Relaxed structures: HgSnSeTe

In HgSnSeTe, every Sn atom was replaced by Mg, Ge or Cd. Each began in the structure of HgSnSeTe, and the atoms and the lattice relaxed within its symmetry.

HgGeSeTe (P4/mmm), held on the lattice of HgSnSeTe, relaxed in PBEsol (Quantum ESPRESSO):
{"group": "P4/mmm", "cell": {"a": 4.165, "c": 6.149}, "sites": [["Ge", "1d", 0.5, 0.5, 0.5], ["Hg", "1a", 0, 0, 0], ["Se", "1b", 0, 0, 0.5], ["Te", "1c", 0.5, 0.5, 0]]}
